Relaxed structures: Cd3STe2

One point defect at a time was put into Cd3STe2: Cd vacancy (site 4 of 6); Cd vacancy (site 6 of 6); Te vacancy (site 4 of 4). The perfect cell has 48 atoms. Its lattice was held, and the atoms relaxed.

Cd3STe2 (P3m1), relaxed in r2SCAN:
{"group": "P3m1", "cell": {"a": 4.476, "c": 21.987}, "sites": [["Cd", "1a", 0, 0, 0.1721], ["Cd", "1a", 0, 0, 0.4943], ["Cd", "1a", 0, 0, 0.8495], ["Cd", "1c", "2/3", "1/3", 0.3169], ["Cd", "1c", "2/3", "1/3", 0.6716], ["Cd", "1c", "2/3", "1/3", 0.9942], ["S", "1c", "2/3", "1/3", 0.2012], ["S", "1c", "2/3", "1/3", 0.8785], ["Te", "1a", 0, 0, 0.0429], ["Te", "1a", 0, 0, 0.3657], ["Te", "1a", 0, 0, 0.7201], ["Te", "1c", "2/3", "1/3", 0.543]]}

A neutral Cd vacancy (site 4 of 6) in Cd3STe2 (P3m1), 48-atom cell, relaxed in r2SCAN:
{"group": "P3m1", "cell": {"a": 8.953, "c": 21.987}, "sites": [["Cd", "1b", "1/3", "2/3", 0.1509], ["Cd", "1b", "1/3", "2/3", 0.8274], ["Cd", "1c", "2/3", "1/3", 0.0066], ["Cd", "1c", "2/3", "1/3", 0.3305], ["Cd", "1c", "2/3", "1/3", 0.6782], ["Cd", "3d", 0.166, 0.332, 0.0058], ["Cd", "3d", 0.1677, 0.3355, 0.3352], ["Cd", "3d", 0.1753, 0.3505, 0.6814], ["Cd", "3d", 0.3203, 0.1601, 0.5018], ["Cd", "3d", 0.3328, 0.1664, 0.1525], ["Cd", "3d", 0.3342, 0.1671, 0.8257], ["S", "1c", "2/3", "1/3", 0.1227], ["S", "1c", "2/3", "1/3", 0.7953], ["S", "3d", 0.1662, 0.3325, 0.1219], ["S", "3d", 0.1671, 0.3342, 0.7975], ["Te", "1b", "1/3", "2/3", 0.2804], ["Te", "1b", "1/3", "2/3", 0.6214], ["Te", "1b", "1/3", "2/3", 0.9574], ["Te", "1c", "2/3", "1/3", 0.4588], ["Te", "3d", 0.1829, 0.3658, 0.4618], ["Te", "3d", 0.3284, 0.1642, 0.6324], ["Te", "3d", 0.3305, 0.1653, 0.2827], ["Te", "3d", 0.3342, 0.1671, 0.9561]]}

A neutral Cd vacancy (site 4 of 6) in Cd3STe2 (P3m1), 48-atom cell, relaxed in PBEsol:
{"group": "P3m1", "cell": {"a": 8.859, "c": 21.777}, "sites": [["Cd", "1a", 0, 0, 0.1511], ["Cd", "1a", 0, 0, 0.8274], ["Cd", "1b", "1/3", "2/3", 0.0071], ["Cd", "1b", "1/3", "2/3", 0.331], ["Cd", "1b", "1/3", "2/3", 0.6771], ["Cd", "3d", 0.001, 0.5005, 0.825], ["Cd", "3d", 0.3146, 0.1573, 0.6806], ["Cd", "3d", 0.3298, 0.1649, 0.3366], ["Cd", "3d", 0.3353, 0.1676, 0.0061], ["Cd", "3d", 0.5004, 0.0007, 0.1534], ["Cd", "3d", 0.5076, 0.0153, 0.501], ["S", "1b", "1/3", "2/3", 0.1233], ["S", "1b", "1/3", "2/3", 0.7945], ["S", "3d", 0.332, 0.166, 0.7969], ["S", "3d", 0.3344, 0.1672, 0.1223], ["Te", "1a", 0, 0, 0.2806], ["Te", "1a", 0, 0, 0.6185], ["Te", "1a", 0, 0, 0.9575], ["Te", "1b", "1/3", "2/3", 0.4592], ["Te", "3d", 0.0011, 0.5006, 0.9556], ["Te", "3d", 0.2931, 0.1466, 0.4632], ["Te", "3d", 0.5019, 0.0039, 0.2836], ["Te", "3d", 0.5029, 0.0057, 0.6315]]}

A neutral Cd vacancy (site 6 of 6) in Cd3STe2 (P3m1), 48-atom cell, relaxed in r2SCAN:
{"group": "P3m1", "cell": {"a": 8.953, "c": 21.987}, "sites": [["Cd", "1a", 0, 0, 0.1504], ["Cd", "1a", 0, 0, 0.5088], ["Cd", "1b", "1/3", "2/3", 0.0042], ["Cd", "1b", "1/3", "2/3", 0.3266], ["Cd", "1b", "1/3", "2/3", 0.6879], ["Cd", "3d", 0.0014, 0.5007, 0.5069], ["Cd", "3d", 0.3137, 0.1569, 0.0045], ["Cd", "3d", 0.3342, 0.1671, 0.3284], ["Cd", "3d", 0.3352, 0.1676, 0.6892], ["Cd", "3d", 0.5002, 0.0003, 0.1478], ["Cd", "3d", 0.5058, 0.0115, 0.8255], ["S", "1b", "1/3", "2/3", 0.121], ["S", "1b", "1/3", "2/3", 0.8017], ["S", "3d", 0.3313, 0.1657, 0.1209], ["S", "3d", 0.3452, 0.1726, 0.8007], ["Te", "1a", 0, 0, 0.2804], ["Te", "1a", 0, 0, 0.6362], ["Te", "1a", 0, 0, 0.9421], ["Te", "1b", "1/3", "2/3", 0.4556], ["Te", "3d", 0.0006, 0.5003, 0.6343], ["Te", "3d", 0.3327, 0.1664, 0.4573], ["Te", "3d", 0.5005, 0.0009, 0.2786], ["Te", "3d", 0.5016, 0.0033, 0.9583]]}

A neutral Cd vacancy (site 6 of 6) in Cd3STe2 (P3m1), 48-atom cell, relaxed in PBEsol:
{"group": "P3m1", "cell": {"a": 8.859, "c": 21.777}, "sites": [["Cd", "1a", 0, 0, 0.1505], ["Cd", "1a", 0, 0, 0.5091], ["Cd", "1b", "1/3", "2/3", 0.0038], ["Cd", "1b", "1/3", "2/3", 0.3267], ["Cd", "1b", "1/3", "2/3", 0.6883], ["Cd", "3d", 0.0014, 0.5007, 0.5073], ["Cd", "3d", 0.3119, 0.156, 0.004], ["Cd", "3d", 0.3345, 0.1673, 0.3286], ["Cd", "3d", 0.3351, 0.1675, 0.6897], ["Cd", "3d", 0.5002, 0.0004, 0.1474], ["Cd", "3d", 0.5063, 0.0125, 0.8254], ["S", "1b", "1/3", "2/3", 0.1208], ["S", "1b", "1/3", "2/3", 0.8024], ["S", "3d", 0.331, 0.1655, 0.1206], ["S", "3d", 0.3416, 0.1708, 0.8016], ["Te", "1a", 0, 0, 0.2805], ["Te", "1a", 0, 0, 0.6364], ["Te", "1a", 0, 0, 0.9397], ["Te", "1b", "1/3", "2/3", 0.4556], ["Te", "3d", 0.0004, 0.5002, 0.6347], ["Te", "3d", 0.3328, 0.1664, 0.4573], ["Te", "3d", 0.5005, 0.001, 0.2783], ["Te", "3d", 0.5019, 0.0039, 0.9579]]}

A neutral Te vacancy (site 4 of 4) in Cd3STe2 (P3m1), 48-atom cell, relaxed in r2SCAN:
{"group": "P3m1", "cell": {"a": 8.953, "c": 21.987}, "sites": [["Cd", "1a", 0, 0, 0.1555], ["Cd", "1a", 0, 0, 0.5059], ["Cd", "1a", 0, 0, 0.8081], ["Cd", "1b", "1/3", "2/3", 0.325], ["Cd", "1b", "1/3", "2/3", 0.6856], ["Cd", "1b", "1/3", "2/3", 0.9989], ["Cd", "3d", 0.0003, 0.5001, 0.1446], ["Cd", "3d", 0.0015, 0.5007, 0.506], ["Cd", "3d", 0.0072, 0.5036, 0.8367], ["Cd", "3d", 0.2522, 0.1261, 0.0026], ["Cd", "3d", 0.3368, 0.1684, 0.6853], ["Cd", "3d", 0.3384, 0.1692, 0.3276], ["S", "1b", "1/3", "2/3", 0.1174], ["S", "1b", "1/3", "2/3", 0.8013], ["S", "3d", 0.3254, 0.1627, 0.1182], ["S", "3d", 0.3313, 0.1657, 0.8022], ["Te", "1a", 0, 0, 0.2837], ["Te", "1a", 0, 0, 0.637], ["Te", "1b", "1/3", "2/3", 0.4555], ["Te", "3d", 0.0009, 0.5005, 0.6356], ["Te", "3d", 0.3341, 0.1671, 0.4575], ["Te", "3d", 0.5004, 0.0008, 0.2762], ["Te", "3d", 0.5076, 0.0152, 0.9639]]}

A neutral Te vacancy (site 4 of 4) in Cd3STe2 (P3m1), 48-atom cell, relaxed in PBEsol:
{"group": "P3m1", "cell": {"a": 8.859, "c": 21.777}, "sites": [["Cd", "1a", 0, 0, 0.1554], ["Cd", "1a", 0, 0, 0.5059], ["Cd", "1a", 0, 0, 0.8076], ["Cd", "1b", "1/3", "2/3", 0.3252], ["Cd", "1b", "1/3", "2/3", 0.6858], ["Cd", "1b", "1/3", "2/3", 0.9983], ["Cd", "3d", 0.0006, 0.5003, 0.1444], ["Cd", "3d", 0.0015, 0.5008, 0.5061], ["Cd", "3d", 0.0071, 0.5036, 0.8368], ["Cd", "3d", 0.2511, 0.1256, 0.0026], ["Cd", "3d", 0.3366, 0.1683, 0.6854], ["Cd", "3d", 0.3386, 0.1693, 0.3277], ["S", "1b", "1/3", "2/3", 0.117], ["S", "1b", "1/3", "2/3", 0.8015], ["S", "3d", 0.3255, 0.1628, 0.1183], ["S", "3d", 0.3321, 0.166, 0.8024], ["Te", "1a", 0, 0, 0.2838], ["Te", "1a", 0, 0, 0.6367], ["Te", "1b", "1/3", "2/3", 0.4553], ["Te", "3d", 0.001, 0.5005, 0.6355], ["Te", "3d", 0.3343, 0.1671, 0.4573], ["Te", "3d", 0.5003, 0.0007, 0.276], ["Te", "3d", 0.5084, 0.0169, 0.9643]]}
